Relaxed structures: Mg2CdZnTe4

Films of Mg2CdZnTe4 with (11-20) faces were cut to different thicknesses. Each has the bulk's composition, and bare surfaces. Indices refer to the conventional cell of the ordered crystal (R3m). The in-plane lattice was held at the bulk's, and all atoms relaxed.

Mg2CdZnTe4 (R3m), relaxed in HSE06:
{"group": "R3m", "cell": {"a": 4.526, "c": 44.565}, "sites": [["Cd", "3a", 0, 0, 0.7522], ["Mg", "3a", 0, 0, 0.2484], ["Mg", "3a", 0, 0, 0.9995], ["Te", "3a", 0, 0, 0.0621], ["Te", "3a", 0, 0, 0.3112], ["Te", "3a", 0, 0, 0.5604], ["Te", "3a", 0, 0, 0.8158], ["Zn", "3a", 0, 0, 0.5005]]}

Mg2CdZnTe4 (R3m), relaxed in PBEsol:
{"group": "R3m", "cell": {"a": 4.485, "c": 44.287}, "sites": [["Cd", "3a", 0, 0, 0.7527], ["Mg", "3a", 0, 0, 0.2482], ["Mg", "3a", 0, 0, 0.9999], ["Te", "3a", 0, 0, 0.0627], ["Te", "3a", 0, 0, 0.3111], ["Te", "3a", 0, 0, 0.5596], ["Te", "3a", 0, 0, 0.8159], ["Zn", "3a", 0, 0, 0.5]]}

Mg2CdZnTe4 (R3m), relaxed in r2SCAN:
{"group": "R3m", "cell": {"a": 4.518, "c": 44.547}, "sites": [["Cd", "3a", 0, 0, 0.2475], ["Mg", "3a", 0, 0, 0.0005], ["Mg", "3a", 0, 0, 0.7517], ["Te", "3a", 0, 0, 0.184], ["Te", "3a", 0, 0, 0.4399], ["Te", "3a", 0, 0, 0.6889], ["Te", "3a", 0, 0, 0.9378], ["Zn", "3a", 0, 0, 0.4996]]}

The (11-20) surface of Mg2CdZnTe4 (R3m), 4.5 Å film, relaxed in HSE06:
16
Lattice="15.0829 -0.007 0 -1.3545 7.7211 0 0 0 15.2427" pbc="T T F"
Te 11.794 3.746 6.183
Te 0.839 1.688 6.256
Te 3.639 7.341 6.252
Te 7.531 5.512 6.427
Mg 3.385 1.581 7.284
Mg 14.305 3.632 7.299
Zn 6.027 7.475 7.275
Cd 10.148 5.672 7.353
Cd 10.825 1.812 7.89
Mg 13.628 7.493 7.944
Zn 6.704 3.614 7.968
Mg 2.708 5.441 7.959
Te 8.208 1.652 8.816
Te 4.316 3.48 8.991
Te 0.162 5.548 8.986
Te 11.116 7.606 9.059

The (11-20) surface of Mg2CdZnTe4 (R3m), 4.5 Å film, relaxed in PBEsol:
16
Lattice="14.9875 0.0001 0 -1.3423 7.6518 0 0 0 15.2427" pbc="T T F"
Te 0.85 1.708 6.233
Te 11.716 3.767 6.192
Te 3.642 7.249 6.223
Te 7.483 5.456 6.446
Mg 3.369 1.516 7.324
Zn 5.987 7.396 7.28
Mg 14.204 3.599 7.361
Cd 10.07 5.654 7.386
Cd 10.741 1.828 7.857
Mg 2.698 5.342 7.918
Mg 13.533 7.425 7.882
Zn 6.658 3.57 7.963
Te 8.154 1.63 8.796
Te 4.313 3.423 9.02
Te 0.179 5.534 9.01
Te 11.044 7.593 9.05

The (11-20) surface of Mg2CdZnTe4 (R3m), 4.5 Å film, relaxed in r2SCAN:
16
Lattice="15.0773 -0.0034 0 -1.3521 7.7077 0 0 0 15.2427" pbc="T T F"
Te 11.788 3.758 6.175
Te 3.653 7.328 6.249
Te 0.844 1.684 6.256
Te 7.523 5.505 6.444
Mg 3.391 1.576 7.285
Mg 14.296 3.622 7.305
Zn 6.024 7.459 7.278
Cd 10.138 5.665 7.376
Cd 10.814 1.811 7.867
Mg 13.62 7.476 7.938
Zn 6.7 3.606 7.965
Mg 2.714 5.43 7.957
Te 8.199 1.651 8.799
Te 4.329 3.474 8.993
Te 0.168 5.538 8.987
Te 11.112 7.612 9.067

The (11-20) surface of Mg2CdZnTe4 (R3m), 6.7 Å film, relaxed in HSE06:
24
Lattice="15.0829 -0.007 0 -1.3545 7.7211 0 0 0 17.4853" pbc="T T F"
Te 11.662 3.372 6.23
Te 0.744 1.457 6.297
Te 3.571 7.246 6.323
Te 7.407 5.347 6.445
Mg 3.395 1.716 6.871
Mg 14.309 3.641 6.864
Cd 10.129 5.566 6.912
Zn 6.045 7.485 7.065
Mg 0.163 0.232 8.743
Te 8.203 1.637 8.743
Cd 11.046 2.19 8.743
Te 4.267 3.534 8.743
Zn 6.915 4.077 8.743
Te 0.128 5.462 8.743
Mg 2.913 5.998 8.743
Te 11.115 7.435 8.743
Zn 6.045 7.485 10.421
Mg 3.395 1.716 10.614
Mg 14.309 3.641 10.622
Cd 10.129 5.566 10.573
Te 7.407 5.347 11.04
Te 0.744 1.457 11.189
Te 3.571 7.246 11.163
Te 11.662 3.372 11.255

The (11-20) surface of Mg2CdZnTe4 (R3m), 6.7 Å film, relaxed in PBEsol:
24
Lattice="14.9875 0.0001 0 -1.3423 7.6518 0 0 0 17.4853" pbc="T T F"
Te 11.559 3.339 6.238
Te 0.731 1.424 6.278
Te 3.584 7.173 6.312
Te 7.352 5.304 6.47
Mg 3.375 1.693 6.889
Mg 14.205 3.607 6.888
Cd 10.049 5.509 6.976
Zn 6.012 7.419 7.125
Mg 0.173 0.25 8.743
Te 8.158 1.651 8.743
Cd 10.975 2.199 8.743
Te 4.27 3.511 8.743
Zn 6.883 4.051 8.743
Te 0.151 5.424 8.743
Mg 2.929 5.969 8.743
Te 11.045 7.398 8.743
Zn 6.012 7.419 10.361
Cd 10.049 5.509 10.509
Mg 3.375 1.693 10.597
Mg 14.205 3.607 10.597
Te 7.352 5.304 11.015
Te 0.731 1.424 11.207
Te 11.559 3.339 11.248
Te 3.584 7.173 11.173

The (11-20) surface of Mg2CdZnTe4 (R3m), 6.7 Å film, relaxed in r2SCAN:
24
Lattice="15.0773 -0.0034 0 -1.3521 7.7077 0 0 0 17.4853" pbc="T T F"
Te 11.651 3.372 6.221
Te 0.75 1.454 6.291
Te 3.588 7.234 6.323
Te 7.396 5.341 6.459
Mg 3.401 1.715 6.864
Mg 14.301 3.637 6.858
Cd 10.115 5.552 6.942
Zn 6.04 7.463 7.098
Mg 0.168 0.233 8.743
Te 8.196 1.64 8.743
Cd 11.039 2.21 8.743
Te 4.276 3.525 8.743
Zn 6.912 4.07 8.743
Te 0.132 5.448 8.743
Mg 2.92 5.985 8.743
Te 11.115 7.441 8.743
Zn 6.04 7.463 10.387
Cd 10.115 5.552 10.543
Mg 3.401 1.715 10.621
Mg 14.301 3.637 10.627
Te 7.396 5.341 11.026
Te 0.75 1.454 11.194
Te 3.588 7.234 11.162
Te 11.651 3.372 11.264

The (11-20) surface of Mg2CdZnTe4 (R3m), 9.0 Å film, relaxed in HSE06:
32
Lattice="15.0829 -0.007 0 -1.3545 7.7211 0 0 0 19.728" pbc="T T F"
Te 11.66 3.402 6.117
Te 0.752 1.467 6.236
Te 3.585 7.258 6.243
Te 7.403 5.336 6.469
Mg 3.37 1.642 7.005
Mg 14.26 3.564 6.979
Cd 10.113 5.502 7.047
Zn 6.008 7.438 7.156
Cd 10.974 2.072 8.488
Mg 2.878 5.906 8.546
Mg 0.108 0.143 8.566
Zn 6.888 3.986 8.673
Te 8.173 1.575 8.814
Te 4.249 3.484 8.843
Te 0.111 5.419 8.791
Te 11.079 7.382 8.848
Te 0.788 1.559 10.937
Te 11.756 3.522 10.88
Te 7.496 5.435 10.914
Te 3.572 7.344 10.885
Zn 7.565 0.125 11.055
Mg 3.555 2.046 11.182
Mg -0.57 4.003 11.162
Cd 10.296 5.933 11.24
Zn 6.685 3.577 12.572
Cd 10.79 1.641 12.681
Mg 2.692 5.503 12.723
Mg 13.582 7.425 12.749
Te 8.081 1.475 13.259
Te 4.262 3.398 13.485
Te 0.074 5.328 13.492
Te 10.983 7.263 13.611

The (11-20) surface of Mg2CdZnTe4 (R3m), 9.0 Å film, relaxed in PBEsol:
32
Lattice="14.9875 0.0001 0 -1.3423 7.6518 0 0 0 19.728" pbc="T T F"
Te 11.557 3.376 6.134
Te 0.745 1.446 6.22
Te 3.598 7.2 6.226
Te 7.351 5.292 6.518
Mg 14.144 3.512 7.044
Mg 3.346 1.612 7.059
Cd 10.035 5.44 7.132
Zn 5.97 7.373 7.21
Cd 10.891 2.069 8.493
Mg 2.885 5.863 8.527
Mg 0.108 0.146 8.553
Zn 6.859 3.959 8.706
Te 8.122 1.578 8.827
Te 0.129 5.376 8.817
Te 4.253 3.461 8.873
Te 11.002 7.338 8.879
Te 11.674 3.512 10.849
Te 0.801 1.55 10.911
Te 7.451 5.404 10.901
Te 3.582 7.287 10.855
Zn 7.53 0.133 11.022
Mg 3.556 2.037 11.201
Mg -0.563 3.971 11.175
Cd 10.22 5.895 11.235
Zn 6.641 3.547 12.518
Cd 10.706 1.614 12.596
Mg 2.675 5.438 12.669
Mg 13.473 7.338 12.684
Te 8.022 1.466 13.21
Te 4.269 3.374 13.502
Te 0.074 5.272 13.508
Te 10.886 7.202 13.594

The (11-20) surface of Mg2CdZnTe4 (R3m), 9.0 Å film, relaxed in r2SCAN:
32
Lattice="15.0773 -0.0034 0 -1.3521 7.7077 0 0 0 19.728" pbc="T T F"
Te 11.646 3.402 6.105
Te 0.756 1.463 6.234
Te 3.604 7.247 6.241
Te 7.393 5.327 6.495
Mg 3.377 1.643 6.995
Mg 14.247 3.558 6.971
Cd 10.101 5.481 7.087
Zn 6.004 7.418 7.181
Cd 10.962 2.083 8.482
Mg 2.886 5.896 8.546
Mg 0.112 0.145 8.571
Zn 6.885 3.981 8.692
Te 8.164 1.577 8.812
Te 4.258 3.476 8.842
Te 0.117 5.407 8.782
Te 11.076 7.385 8.857
Te 0.793 1.553 10.946
Te 11.752 3.531 10.871
Te 7.488 5.43 10.916
Te 3.582 7.33 10.886
Zn 7.562 0.128 11.036
Mg 3.562 2.043 11.182
Mg -0.564 3.999 11.157
Cd 10.286 5.937 11.246
Zn 6.68 3.564 12.547
Cd 10.777 1.627 12.641
Mg 2.701 5.496 12.733
Mg 13.571 7.412 12.757
Te 8.069 1.473 13.233
Te 4.28 3.393 13.487
Te 0.079 5.317 13.494
Te 10.97 7.256 13.623

The (11-20) surface of Mg2CdZnTe4 (R3m), 11.2 Å film, relaxed in HSE06:
40
Lattice="15.0829 -0.007 0 -1.3545 7.7211 0 0 0 21.9707" pbc="T T F"
Te 11.627 3.322 6.14
Te 0.733 1.421 6.231
Te 3.578 7.22 6.276
Te 7.372 5.302 6.496
Mg 3.362 1.631 6.922
Mg 14.248 3.537 6.905
Cd 10.093 5.463 6.954
Zn 6.004 7.424 7.161
Mg 0.111 0.131 8.601
Cd 10.966 2.073 8.58
Mg 2.879 5.907 8.616
Te 4.245 3.477 8.74
Zn 6.88 3.981 8.736
Te 0.109 5.406 8.694
Te 11.08 7.372 8.703
Te 8.161 1.566 8.819
Zn 7.558 0.081 10.985
Te 0.758 1.512 10.985
Mg 3.521 2.01 10.985
Te 11.721 3.456 10.985
Mg -0.598 3.972 10.985
Te 7.469 5.386 10.985
Cd 10.279 5.902 10.985
Te 3.558 7.298 10.985
Te 8.161 1.566 13.151
Te 4.245 3.477 13.23
Zn 6.88 3.981 13.234
Te 0.109 5.406 13.277
Te 11.08 7.372 13.268
Mg 0.111 0.131 13.37
Cd 10.966 2.073 13.391
Mg 2.879 5.907 13.354
Zn 6.004 7.424 14.809
Mg 3.362 1.631 15.049
Cd 10.093 5.463 15.016
Mg 14.248 3.537 15.066
Te 7.372 5.302 15.474
Te 0.733 1.421 15.739
Te 3.578 7.22 15.695
Te 11.627 3.322 15.831

The (11-20) surface of Mg2CdZnTe4 (R3m), 11.2 Å film, relaxed in PBEsol:
40
Lattice="14.9875 0.0001 0 -1.3423 7.6518 0 0 0 21.9707" pbc="T T F"
Te 0.718 1.388 6.223
Te 11.515 3.284 6.172
Te 3.596 7.155 6.274
Te 7.317 5.26 6.554
Mg 3.336 1.601 6.962
Mg 14.131 3.487 6.96
Cd 10.014 5.401 7.045
Zn 5.969 7.363 7.235
Mg 0.11 0.138 8.606
Cd 10.884 2.072 8.608
Mg 2.892 5.869 8.619
Te 0.131 5.365 8.701
Te 11.002 7.327 8.734
Te 4.249 3.451 8.755
Zn 6.851 3.953 8.774
Te 8.11 1.569 8.856
Zn 7.521 0.085 10.985
Te 0.752 1.5 10.985
Mg 3.505 1.998 10.985
Te 11.638 3.439 10.985
Mg -0.59 3.954 10.985
Te 7.423 5.348 10.985
Cd 10.203 5.858 10.985
Te 3.567 7.236 10.985
Te 8.11 1.569 13.115
Te 4.249 3.451 13.216
Zn 6.851 3.953 13.197
Te 11.002 7.327 13.236
Te 0.131 5.365 13.27
Mg 0.11 0.138 13.365
Cd 10.884 2.072 13.362
Mg 2.892 5.869 13.352
Zn 5.969 7.363 14.736
Cd 10.014 5.401 14.925
Mg 3.336 1.601 15.009
Mg 14.131 3.487 15.011
Te 7.317 5.26 15.416
Te 0.718 1.388 15.748
Te 3.596 7.155 15.696
Te 11.515 3.284 15.798

The (11-20) surface of Mg2CdZnTe4 (R3m), 11.2 Å film, relaxed in r2SCAN:
40
Lattice="15.0773 -0.0034 0 -1.3521 7.7077 0 0 0 21.9707" pbc="T T F"
Te 11.613 3.317 6.134
Te 0.739 1.419 6.226
Te 3.598 7.212 6.276
Te 7.362 5.295 6.523
Mg 3.368 1.633 6.915
Mg 14.236 3.53 6.902
Cd 10.081 5.442 6.993
Zn 6 7.405 7.194
Mg 0.114 0.131 8.6
Cd 10.952 2.083 8.581
Mg 2.888 5.897 8.615
Te 4.253 3.47 8.742
Te 0.116 5.393 8.689
Te 11.078 7.373 8.708
Te 8.15 1.566 8.83
Zn 6.877 3.975 8.751
Zn 7.554 0.081 10.985
Te 0.762 1.508 10.985
Mg 3.525 2.005 10.985
Te 11.715 3.462 10.985
Mg -0.594 3.968 10.985
Te 7.46 5.379 10.985
Cd 10.266 5.903 10.985
Te 3.567 7.283 10.985
Te 8.15 1.566 13.141
Te 4.253 3.47 13.229
Zn 6.877 3.975 13.22
Te 0.116 5.393 13.282
Te 11.078 7.373 13.263
Mg 0.114 0.131 13.371
Cd 10.952 2.083 13.389
Mg 2.888 5.897 13.356
Zn 6 7.405 14.776
Cd 10.081 5.442 14.977
Mg 3.368 1.633 15.056
Mg 14.236 3.53 15.069
Te 7.362 5.295 15.448
Te 0.739 1.419 15.744
Te 3.598 7.212 15.695
Te 11.613 3.317 15.837
